Crystal record: NbSe3S8 (C2)

This crystal was built from SeS2 (C2) by replacing 25% of the Se by Nb in an ordered pattern.

r2SCAN+D3(BJ): meta-GGA DFT (our DFT code), gave the structure
HSE06+D3(BJ): hybrid DFT (our DFT code), relaxed for itself
rVV10: plane-wave DFT (our DFT code), relaxed for itself

Computing times, on virtual CPUs of a shared AMD EPYC server
Method | k-points | One run
r2SCAN+D3(BJ) (our DFT code) | 5×5×4 | 2.1 min on 1 CPU
rVV10 (our DFT code) | 5×5×4 | 80 s on 1 CPU
rSCAN (VASP) | 5×5×4 | not given
HSE06+D3(BJ) (our DFT code) | 5×5×4 | 1.9 min on 4 CPUs
PBEsol+DMFT (w2dynamics) | 6×6×6 | not given
One run is the wall time to compute the 12-atom cell from scratch, at fixed geometry with those k-points, plus any analysis of its bands, orbitals and charges, which differs between methods. DMFT's k-points and times are for primitive cells, which can have fewer atoms, and one run covers its bands and all the iterations of its loop.

An atom moved by 1.0 Å as the cell relaxed, so its bonds may not be those that it was built with. A machine-learned potential finds that this structure, once disturbed, distorts and gains at least 26 meV per atom. The formation energy's elemental references include the S8 molecule. HSE06+D3(BJ) (our DFT code): In tests on layered crystals, this functional made a layer's own lattice about 1% too small, and put the layers about 3% too close. HSE06+D3(BJ) tends to make a metal's bands too wide and its moments too large, so a GGA is often nearer to measurement. The density of states is a broadened average over interpolated bands, and can be 20% or more from the value at the Fermi level itself.

The crystal is monoclinic (C2). Its primitive cell in extended XYZ format, in Å:
12
Lattice="0.1446 3.884 4.73 0.1446 -3.884 4.73 7.2393 0 0.3035" pbc="T T T"
S 5.042 -0.395 1.187
S 0.704 0.999 1.58
S 5.077 -0.453 6.09
S 0.895 1.188 6.272
S 2.451 -0.453 3.673
S 6.633 1.188 3.492
S 2.486 -0.395 8.576
S 6.824 0.999 8.184
Nb 0.145 3.081 4.73
Se 3.764 -1.719 4.882
Se 0.145 -0.66 4.73
Se 3.764 2.104 4.882

Property | Method and value
Formation energy (eV/atom) | r2SCAN+D3(BJ) gives −0.105, HSE06+D3(BJ) gives −0.084, rVV10 gives −0.140
Volume per atom (Å³) | r2SCAN+D3(BJ) gives 22.14, HSE06+D3(BJ) gives 20.90, rVV10 gives 22.89
Density of states within 0.4 eV of E_F (states/eV per atom) | r2SCAN+D3(BJ) gives 0.45, HSE06+D3(BJ) gives 0.26, rVV10 gives 0.52

It has no band gap in r2SCAN+D3(BJ), and the states at the Fermi level are mainly S p, Nb d and Se p. It has none in HSE06+D3(BJ) either. Dynamical mean-field theory (PBEsol+DMFT in w2dynamics; U = 3 eV and J = 0.48 eV on Nb d; a static U of 3 eV on S p and 3 eV on Se p) describes the paramagnet at 600 K. Such results depend on U and J, and some true Mott insulators stay metals. The paramagnet is a Fermi liquid. It has a mass enhancement of 1.2 and no large unscreened d moment.

At 0 K, r2SCAN+D3(BJ) finds it unstable, with imaginary vibration at the zone centre (down to 95i cm⁻¹).